Relaxed structures: BaSi2

Films of BaSi2 with (11-20) faces were cut to different thicknesses. Each has the bulk's composition, and bare surfaces. The in-plane lattice was held at the bulk's, and all atoms relaxed.

The (11-20) surface of BaSi2 (P6/mmm), 6.2 Å film, relaxed in PBEsol (Quantum ESPRESSO):
9
Lattice="5.0127 0 0 0 7.088 0 0 0 17.1031" pbc="T T F"
Ba 0 3.544 6.157
Si 2.506 1.197 6.46
Si 2.506 5.891 6.46
Ba 0 0 8.552
Si 2.506 2.336 8.552
Si 2.506 4.752 8.552
Si 2.506 1.197 10.643
Si 2.506 5.891 10.643
Ba 0 3.544 10.946

The (11-20) surface of BaSi2 (P6/mmm), 10.3 Å film, relaxed in PBEsol (Quantum ESPRESSO):
15
Lattice="5.0127 0 0 0 7.088 0 0 0 21.2062" pbc="T T F"
Ba 0 3.544 6.239
Si 2.506 1.182 6.466
Si 2.506 5.906 6.466
Ba 0 0 8.493
Si 2.506 2.344 8.519
Si 2.506 4.744 8.519
Si 2.506 1.207 10.603
Ba 0 3.544 10.603
Si 2.506 5.881 10.603
Ba 0 0 12.713
Si 2.506 2.344 12.688
Si 2.506 4.744 12.688
Si 2.506 1.182 14.741
Si 2.506 5.906 14.741
Ba 0 3.544 14.967
